Relaxed structures: HfWC

Films of HfWC with (11-20) faces were cut to different thicknesses. Each has the bulk's composition, and bare surfaces. The in-plane lattice was held at the bulk's, and all atoms relaxed.

The (11-20) surface of HfWC (P3m1), 4.6 Å film, relaxed in r2SCAN (VASP):
9
Lattice="5.0054 0 0 0 5.3875 0 0 0 16.0958" pbc="T T F"
Hf 3.757 0.981 6.471
C 0.098 2.703 6.519
W 1.234 4.343 6.823
C 4.934 0.117 8.048
W 1.24 1.775 8.048
Hf 3.671 3.605 8.048
W 1.234 4.343 9.273
Hf 3.757 0.981 9.625
C 0.098 2.703 9.577

The (11-20) surface of HfWC (P3m1), 6.2 Å film, relaxed in r2SCAN (VASP):
12
Lattice="5.0054 0 0 0 5.3875 0 0 0 17.6438" pbc="T T F"
Hf 3.821 0.92 6.448
C 0.128 2.73 6.499
W 1.235 4.371 6.778
Hf 3.659 3.601 8.002
C 4.988 0.044 8.055
W 1.185 1.803 8.052
Hf 3.659 0.907 9.642
C 4.988 2.738 9.588
W 1.185 4.497 9.592
W 1.235 1.677 10.866
C 0.128 0.036 11.145
Hf 3.821 3.614 11.196

The (11-20) surface of HfWC (P3m1), 7.7 Å film, relaxed in r2SCAN (VASP):
15
Lattice="5.0054 0 0 0 5.3875 0 0 0 19.1917" pbc="T T F"
Hf 3.845 0.92 6.435
C 0.136 2.725 6.531
W 1.224 4.391 6.754
C 5.003 0.04 8.041
W 1.225 1.79 8.038
Hf 3.632 3.605 7.986
Hf 3.7 0.904 9.596
C 0.021 2.695 9.596
W 1.187 4.476 9.596
C 5.003 0.04 11.151
W 1.225 1.79 11.154
Hf 3.632 3.605 11.206
W 1.224 4.391 12.438
C 0.136 2.725 12.66
Hf 3.845 0.92 12.757
